Relaxed structures: NaFeO3

In NaFeO3, every O atom was replaced by S or Se. Each began in the structure of NaFeO3, and the atoms and the lattice relaxed within its symmetry.

NaFeO3 (R-3), spin-polarized, relaxed in PBEsol (our DFT code):
{"group": "R-3", "cell": {"a": 4.933, "c": 15.527}, "sites": [["Fe", "6c", 0, 0, 0.3365], ["Na", "6c", 0, 0, 0.1405], ["O", "18f", 0.0047, 0.6095, 0.934]]}

NaFeO3 (R-3), spin-polarized, relaxed in r2SCANh (our DFT code):
{"group": "R-3", "cell": {"a": 4.914, "c": 15.518}, "sites": [["Fe", "6c", 0, 0, 0.3365], ["Na", "6c", 0, 0, 0.1416], ["O", "18f", 0.0048, 0.612, 0.9337]]}

NaFeO3 (R-3), spin-polarized, relaxed in LDA (CP2K):
{"group": "R-3", "cell": {"a": 4.882, "c": 15.16}, "sites": [["Fe", "6c", 0, 0, 0.3369], ["Na", "6c", 0, 0, 0.1412], ["O", "18f", 0.0051, 0.611, 0.9327]]}

NaFeS3 (R-3), relaxed in r2SCANh (our DFT code):
{"group": "R-3", "cell": {"a": 5.916, "c": 18.777}, "sites": [["Fe", "6c", 0, 0, 0.3352], ["Na", "6c", 0, 0, 0.1241], ["S", "18f", 0.0047, 0.5436, 0.9272]]}

NaFeS3 (R-3), relaxed in HSE06 (our DFT code):
{"group": "R-3", "cell": {"a": 5.883, "c": 19.065}, "sites": [["Fe", "6c", 0, 0, 0.3351], ["Na", "6c", 0, 0, 0.1237], ["S", "18f", 0.0051, 0.4661, 0.9283]]}

NaFeSe3 (started in R-3), spin-polarized, relaxed in HSE06 (VASP):
{"group": "R3", "cell": {"a": 6.95, "c": 17.017}, "sites": [["Fe", "3a", 0, 0, 0.3336], ["Fe", "3a", 0, 0, 0.6663], ["Na", "3a", 0, 0, 0.1112], ["Na", "3a", 0, 0, 0.8888], ["Se", "9b", 0.0977, 0.7643, 0.2549], ["Se", "9b", 0.0988, 0.3338, 0.4118]]}
